Relaxed structures: ScIrPdIn

In ScIrPdIn, every Ir atom was replaced by Co, Ni, Ag or Pt. Each began in the structure of ScIrPdIn, and the atoms and the lattice relaxed within its symmetry.

ScIrPdIn (I-4m2), relaxed in r2SCAN (our DFT code):
{"group": "I-4m2", "cell": {"a": 4.387, "c": 7.041}, "sites": [["In", "2b", 0, 0, 0.5], ["Ir", "2d", 0, 0.5, 0.75], ["Pd", "2c", 0, 0.5, 0.25], ["Sc", "2a", 0, 0, 0]]}

ScIrPdIn (I-4m2), relaxed in PBEsol (our DFT code):
{"group": "I-4m2", "cell": {"a": 4.299, "c": 7.172}, "sites": [["In", "2b", 0, 0, 0.5], ["Ir", "2d", 0, 0.5, 0.75], ["Pd", "2c", 0, 0.5, 0.25], ["Sc", "2a", 0, 0, 0]]}

ScIrPdIn (I-4m2), relaxed in optB88-vdW (VASP):
{"group": "I-4m2", "cell": {"a": 4.394, "c": 7.148}, "sites": [["In", "2b", 0, 0, 0.5], ["Ir", "2d", 0, 0.5, 0.75], ["Pd", "2c", 0, 0.5, 0.25], ["Sc", "2a", 0, 0, 0]]}

ScIrPdIn (I-4m2), relaxed in r2SCAN+rVV10 (our DFT code):
{"group": "I-4m2", "cell": {"a": 4.358, "c": 7.049}, "sites": [["In", "2b", 0, 0, 0.5], ["Ir", "2d", 0, 0.5, 0.75], ["Pd", "2c", 0, 0.5, 0.25], ["Sc", "2a", 0, 0, 0]]}

ScIrPdIn (I-4m2), relaxed in HSE06 (our DFT code):
{"group": "I-4m2", "cell": {"a": 4.335, "c": 7.179}, "sites": [["In", "2b", 0, 0, 0.5], ["Ir", "2d", 0, 0.5, 0.75], ["Pd", "2c", 0, 0.5, 0.25], ["Sc", "2a", 0, 0, 0]]}

ScIrPdIn (I-4m2), relaxed in LDA (SIESTA):
{"group": "I-4m2", "cell": {"a": 4.277, "c": 7.091}, "sites": [["In", "2b", 0, 0, 0.5], ["Ir", "2d", 0, 0.5, 0.75], ["Pd", "2c", 0, 0.5, 0.25], ["Sc", "2a", 0, 0, 0]]}

ScCoPdIn (started in F-43m), spin-polarized, relaxed in optB88-vdW (VASP):
{"group": "I-4m2", "cell": {"a": 4.532, "c": 6.412}, "sites": [["Co", "2d", 0, 0.5, 0.75], ["In", "2b", 0, 0, 0.5], ["Pd", "2c", 0, 0.5, 0.25], ["Sc", "2a", 0, 0, 0]]}

ScCoPdIn (F-43m), spin-polarized, relaxed in r2SCAN+rVV10 (our DFT code):
{"group": "F-43m", "cell": {"a": 6.392}, "sites": [["Co", "4c", 0.25, 0.25, 0.25], ["In", "4b", 0, 0, 0.5], ["Pd", "4d", 0.25, 0.25, 0.75], ["Sc", "4a", 0, 0, 0]]}

ScNiPdIn (F-43m), relaxed in optB88-vdW (VASP):
{"group": "F-43m", "cell": {"a": 6.431}, "sites": [["In", "4b", 0, 0, 0.5], ["Ni", "4c", 0.25, 0.25, 0.25], ["Pd", "4d", 0.25, 0.25, 0.75], ["Sc", "4a", 0, 0, 0]]}

ScNiPdIn (F-43m), relaxed in r2SCAN+rVV10 (our DFT code):
{"group": "F-43m", "cell": {"a": 6.367}, "sites": [["In", "4b", 0, 0, 0.5], ["Ni", "4c", 0.25, 0.25, 0.25], ["Pd", "4d", 0.25, 0.25, 0.75], ["Sc", "4a", 0, 0, 0]]}

ScAgPdIn (F-43m), relaxed in PBEsol (our DFT code):
{"group": "F-43m", "cell": {"a": 6.578}, "sites": [["Ag", "4c", 0.25, 0.25, 0.25], ["In", "4b", 0, 0, 0.5], ["Pd", "4d", 0.25, 0.25, 0.75], ["Sc", "4a", 0, 0, 0]]}

ScAgPdIn (F-43m), relaxed in optB88-vdW (VASP):
{"group": "F-43m", "cell": {"a": 6.667}, "sites": [["Ag", "4d", 0.25, 0.25, 0.75], ["In", "4b", 0, 0, 0.5], ["Pd", "4c", 0.25, 0.25, 0.25], ["Sc", "4a", 0, 0, 0]]}

ScAgPdIn (F-43m), relaxed in r2SCAN+rVV10 (our DFT code):
{"group": "F-43m", "cell": {"a": 6.602}, "sites": [["Ag", "4c", 0.25, 0.25, 0.25], ["In", "4b", 0, 0, 0.5], ["Pd", "4d", 0.25, 0.25, 0.75], ["Sc", "4a", 0, 0, 0]]}

ScAgPdIn (started in F-43m), relaxed in HSE06 (our DFT code):
{"group": "I-4m2", "cell": {"a": 4.703, "c": 6.648}, "sites": [["Ag", "2d", 0, 0.5, 0.75], ["In", "2b", 0, 0, 0.5], ["Pd", "2c", 0, 0.5, 0.25], ["Sc", "2a", 0, 0, 0]]}

ScPtPdIn (F-43m), relaxed in optB88-vdW (VASP):
{"group": "F-43m", "cell": {"a": 6.577}, "sites": [["In", "4b", 0, 0, 0.5], ["Pd", "4d", 0.25, 0.25, 0.75], ["Pt", "4c", 0.25, 0.25, 0.25], ["Sc", "4a", 0, 0, 0]]}

ScPtPdIn (F-43m), relaxed in r2SCAN+rVV10 (our DFT code):
{"group": "F-43m", "cell": {"a": 6.508}, "sites": [["In", "4b", 0, 0, 0.5], ["Pd", "4c", 0.25, 0.25, 0.25], ["Pt", "4d", 0.25, 0.25, 0.75], ["Sc", "4a", 0, 0, 0]]}

ScAgPdIn (I-4m2), held on the lattice of ScIrPdIn, relaxed in r2SCAN (our DFT code):
{"group": "I-4m2", "cell": {"a": 4.386, "c": 7.041}, "sites": [["Ag", "2d", 0, 0.5, 0.75], ["In", "2b", 0, 0, 0.5], ["Pd", "2c", 0, 0.5, 0.25], ["Sc", "2a", 0, 0, 0]]}

ScAgPdIn (I-4m2), held on the lattice of ScIrPdIn, relaxed in PBEsol (our DFT code):
{"group": "I-4m2", "cell": {"a": 4.299, "c": 7.172}, "sites": [["Ag", "2d", 0, 0.5, 0.75], ["In", "2b", 0, 0, 0.5], ["Pd", "2c", 0, 0.5, 0.25], ["Sc", "2a", 0, 0, 0]]}

ScAgPdIn (I-4m2), held on the lattice of ScIrPdIn, relaxed in optB88-vdW (VASP):
{"group": "I-4m2", "cell": {"a": 4.396, "c": 7.142}, "sites": [["Ag", "2d", 0, 0.5, 0.75], ["In", "2b", 0, 0, 0.5], ["Pd", "2c", 0, 0.5, 0.25], ["Sc", "2a", 0, 0, 0]]}

ScAgPdIn (I-4m2), held on the lattice of ScIrPdIn, relaxed in r2SCAN+rVV10 (our DFT code):
{"group": "I-4m2", "cell": {"a": 4.358, "c": 7.049}, "sites": [["Ag", "2d", 0, 0.5, 0.75], ["In", "2b", 0, 0, 0.5], ["Pd", "2c", 0, 0.5, 0.25], ["Sc", "2a", 0, 0, 0]]}

ScAgPdIn (I-4m2), held on the lattice of ScIrPdIn, relaxed in HSE06 (our DFT code):
{"group": "I-4m2", "cell": {"a": 4.336, "c": 7.177}, "sites": [["Ag", "2d", 0, 0.5, 0.75], ["In", "2b", 0, 0, 0.5], ["Pd", "2c", 0, 0.5, 0.25], ["Sc", "2a", 0, 0, 0]]}
